Crystal record: TiWO5 (Cc)

The starting structure is that of Nb2O5 (C2/c), with Nb replaced by equal parts of Ti and W in one ordered arrangement.

VASP relaxed the cell in PBE, with PBE PAW potentials (O, Ti_sv, W_sv), a 520 eV cutoff, Gaussian smearing of 0.02 eV. That geometry also served for the hybrid HSE06 (VASP). A copy was also relaxed with the machine-learned potential PET-MAD-S 1.6.

Computing times, on virtual CPUs of a shared server
Method | k-points | One run
PBE (VASP) | 6×6×5 | 3.8 min on 6 CPUs
mBJ (VASP) | 6×6×5 | 17 min on 16 CPUs
HSE06 (VASP) | 3×3×3 | 18 min on 12 CPUs
PET-MAD-S 1.6 | n/a | under 1 s on 1 CPU
One run is the wall time to compute the 14-atom cell from scratch, at fixed geometry with those k-points, plus any analysis of its bands, orbitals and charges, which differs between methods.

Spin-orbit coupling is left out of the properties listed below, though the crystal holds W. In PBE, the conduction edge lies off the points of symmetry and was only roughly located, which at times puts the electron mass 10% or more off. In PBE, the valence edge lies off the points of symmetry and was only roughly located, which at times puts the hole mass 10% or more off.

The crystal is monoclinic (Cc). Its primitive cell in extended XYZ format, in Å:
14
Lattice="1.5123 2.4461 -6.1145 1.5123 -2.4461 -6.1145 -5.5185 0 0.0001" pbc="T T T"
O -2.403 0.364 -9.628
O -2.856 0.327 -2.426
O -0.096 -0.327 -2.426
O 0.356 -0.364 -9.628
O 0.096 -1.844 -6.204
O -2.663 1.844 -6.204
O 1.056 0.258 -4.726
O -0.799 0.292 -7.425
O -3.559 -0.292 -7.424
O -1.703 -0.258 -4.726
Ti -2.98 1.166 -4.468
Ti -0.221 -1.166 -4.468
W -2.222 1.238 -7.924
W 0.537 -1.238 -7.924

Ti has 6 O at 1.76 to 2.25 Å; W has 6 O at 1.78 to 2.17 Å.

Property | Method and value
Band gap (eV) | PBE gives 2.15, HSE06 gives 3.24
Formation energy (eV/atom) | PBE gives −2.470
Volume per atom (Å³) | PBE gives 11.79, PET-MAD-S 1.6 gives 11.38
Bulk modulus (GPa) | PET-MAD-S 1.6 gives 110
Harmonic-mean electron mass (m_e) | PBE gives 1.402
Harmonic-mean hole mass (m_e) | PBE gives 3.42

In PBE the gap is nearly direct; the valence edge is mainly O p; the conduction edge is mainly W d.

At 0 K, PET-MAD-S 1.6 finds no imaginary vibration in a supercell of 28 atoms.